Relaxed structures: In5P2Sb3

A uniaxial stress strained In5P2Sb3 along [010]. Positive strain is tensile. Indices refer to the conventional cell of the ordered crystal (Imm2). On the cubic axes of the simpler crystal in which P and Sb aren't told apart, [010] is of the type <110>. The atoms and the rest of the lattice relaxed, so that the only stress is the imposed one.

In5P2Sb3 (Imm2), -1% uniaxial strain along [010], relaxed in r2SCAN (VASP):
{"group": "Imm2", "cell": {"a": 4.455, "b": 22.007, "c": 6.312}, "sites": [["In", "2a", 0, 0, 0.0192], ["In", "4d", 0, 0.1894, 0.0152], ["In", "4d", 0, 0.3995, 0.9729], ["P", "4d", 0, 0.0957, 0.2539], ["Sb", "2b", 0, 0.5, 0.2493], ["Sb", "4d", 0, 0.2993, 0.2488]]}

In5P2Sb3 (Imm2), -1% uniaxial strain along [010], relaxed in PBEsol (VASP):
{"group": "Imm2", "cell": {"a": 4.434, "b": 21.899, "c": 6.279}, "sites": [["In", "2b", 0, 0.5, 0.0192], ["In", "4d", 0, 0.1007, 0.9726], ["In", "4d", 0, 0.3109, 0.0151], ["P", "4d", 0, 0.4044, 0.2546], ["Sb", "2a", 0, 0, 0.2492], ["Sb", "4d", 0, 0.201, 0.2484]]}

In5P2Sb3 (Imm2), -1% uniaxial strain along [010], relaxed in LDA (SIESTA):
{"group": "Imm2", "cell": {"a": 4.407, "b": 21.766, "c": 6.242}, "sites": [["In", "2a", 0, 0, 0.9813], ["In", "4d", 0, 0.1894, 0.985], ["In", "4d", 0, 0.3994, 0.0269], ["P", "4d", 0, 0.0957, 0.7455], ["Sb", "2b", 0, 0.5, 0.7508], ["Sb", "4d", 0, 0.2991, 0.7516]]}

In5P2Sb3 (Imm2), +1% uniaxial strain along [010], relaxed in r2SCAN (VASP):
{"group": "Imm2", "cell": {"a": 4.453, "b": 22.452, "c": 6.25}, "sites": [["In", "2b", 0, 0.5, 0.0212], ["In", "4d", 0, 0.1005, 0.9745], ["In", "4d", 0, 0.3106, 0.0167], ["P", "4d", 0, 0.4042, 0.2525], ["Sb", "2a", 0, 0, 0.2479], ["Sb", "4d", 0, 0.2009, 0.2468]]}

In5P2Sb3 (Imm2), +1% uniaxial strain along [010], relaxed in PBEsol (VASP):
{"group": "Imm2", "cell": {"a": 4.432, "b": 22.341, "c": 6.21}, "sites": [["In", "2a", 0, 0, 0.0212], ["In", "4d", 0, 0.189, 0.0164], ["In", "4d", 0, 0.3994, 0.9745], ["P", "4d", 0, 0.0956, 0.2533], ["Sb", "2b", 0, 0.5, 0.2477], ["Sb", "4d", 0, 0.2987, 0.2463]]}

In5P2Sb3 (Imm2), +1% uniaxial strain along [010], relaxed in LDA (SIESTA):
{"group": "Imm2", "cell": {"a": 4.405, "b": 22.206, "c": 6.174}, "sites": [["In", "2a", 0, 0, 0.0207], ["In", "4d", 0, 0.1894, 0.0163], ["In", "4d", 0, 0.3995, 0.9749], ["P", "4d", 0, 0.0957, 0.2531], ["Sb", "2b", 0, 0.5, 0.2478], ["Sb", "4d", 0, 0.2989, 0.2464]]}

In5P2Sb3 (Imm2), +2% uniaxial strain along [010], relaxed in r2SCAN (VASP):
{"group": "Imm2", "cell": {"a": 4.452, "b": 22.674, "c": 6.219}, "sites": [["In", "2a", 0, 0, 0.9779], ["In", "4d", 0, 0.1894, 0.9825], ["In", "4d", 0, 0.3996, 0.0247], ["P", "4d", 0, 0.0958, 0.7482], ["Sb", "2b", 0, 0.5, 0.7529], ["Sb", "4d", 0, 0.2991, 0.7542]]}

In5P2Sb3 (Imm2), +2% uniaxial strain along [010], relaxed in PBEsol (VASP):
{"group": "Imm2", "cell": {"a": 4.432, "b": 22.562, "c": 6.175}, "sites": [["In", "2b", 0, 0.5, 0.0223], ["In", "4d", 0, 0.1006, 0.9754], ["In", "4d", 0, 0.3111, 0.017], ["P", "4d", 0, 0.4044, 0.2526], ["Sb", "2a", 0, 0, 0.247], ["Sb", "4d", 0, 0.2014, 0.2453]]}

In5P2Sb3 (Imm2), +2% uniaxial strain along [010], relaxed in LDA (SIESTA):
{"group": "Imm2", "cell": {"a": 4.405, "b": 22.426, "c": 6.139}, "sites": [["In", "2a", 0, 0, 0.9782], ["In", "4d", 0, 0.1893, 0.983], ["In", "4d", 0, 0.3995, 0.0242], ["P", "4d", 0, 0.0957, 0.7475], ["Sb", "2b", 0, 0.5, 0.753], ["Sb", "4d", 0, 0.2988, 0.7547]]}

In5P2Sb3 (Imm2), +2% uniaxial strain along [010], other dimensions held, relaxed in r2SCAN (VASP):
{"group": "Imm2", "cell": {"a": 4.455, "b": 22.674, "c": 6.28}, "sites": [["In", "2a", 0, 0, 0.9781], ["In", "4d", 0, 0.1895, 0.9827], ["In", "4d", 0, 0.3996, 0.0247], ["P", "4d", 0, 0.0959, 0.7484], ["Sb", "2b", 0, 0.5, 0.7527], ["Sb", "4d", 0, 0.2992, 0.7539]]}

In5P2Sb3 (Imm2), +2% uniaxial strain along [010], other dimensions held, relaxed in PBEsol (VASP):
{"group": "Imm2", "cell": {"a": 4.433, "b": 22.562, "c": 6.245}, "sites": [["In", "2a", 0, 0, 0.022], ["In", "4d", 0, 0.1891, 0.0171], ["In", "4d", 0, 0.3994, 0.9754], ["P", "4d", 0, 0.0957, 0.2522], ["Sb", "2b", 0, 0.5, 0.2471], ["Sb", "4d", 0, 0.2989, 0.2457]]}

In5P2Sb3 (Imm2), +2% uniaxial strain along [010], other dimensions held, relaxed in LDA (SIESTA):
{"group": "Imm2", "cell": {"a": 4.406, "b": 22.426, "c": 6.208}, "sites": [["In", "2b", 0, 0.5, 0.0215], ["In", "4d", 0, 0.1004, 0.9758], ["In", "4d", 0, 0.3104, 0.0171], ["P", "4d", 0, 0.4042, 0.252], ["Sb", "2a", 0, 0, 0.2472], ["Sb", "4d", 0, 0.201, 0.2458]]}
